Ta3Ni8Al (R3m)

Ta3Ni8Al was derived from Nb3Ru8Al (R3m; itself made from Ta3Co8Al by substitution) by replacing Nb by Ta, then replacing Ru by Ni.

Structure relaxed by PBEsol in a DFT program. Relaxed separately: the machine-learned potential PET-OMat-S.

Computing times, on virtual CPUs of a shared Intel Xeon (Granite Rapids) server
Method | k-points | One run
PBEsol | 8×8×8 | 2.6 min on 2 CPUs
r2SCAN | 8×8×8 | 2.7 min on 2 CPUs
PET-OMat-S | n/a | under 1 s on 1 CPU
One run is the wall time to compute the 12-atom cell from scratch, at fixed geometry with those k-points, plus any analysis of its bands, orbitals and charges, which differs between methods.

The density of states is a broadened average over interpolated bands, and can be 20% or more from the value at the Fermi level itself. The properties listed below are for a state with no moment on Ni.

The crystal is trigonal, R3m (No. 160, hexagonal axes), with a = 4.705 Å, c = 23.038 Å. Its sites are Al 3a (0, 0, 0.1270); Ta 3a (0, 0, 0.6234), 3a (0, 0, 0.0020), 3a (0, 0, 0.4977); Ni 9b (0.5006, 0.0012, 0.0624), 9b (0.3336, 0.1668, 0.2292), 3a (0, 0, 0.8123), 3a (0, 0, 0.3127).

Property | PBEsol | PET-OMat-S
Formation energy (eV/atom) | −0.313 | −0.284
Volume per atom (Å³) | 12.27 | 12.63
Bulk modulus (GPa) | n/a | 212
Density of states within 0.4 eV of E_F (states/eV per atom) | 1.01 | n/a

It has no band gap in PBEsol, and the states at the Fermi level are mainly Ni d and Ta d.

At 0 K, PET-OMat-S finds no imaginary vibration in a supercell of 48 atoms.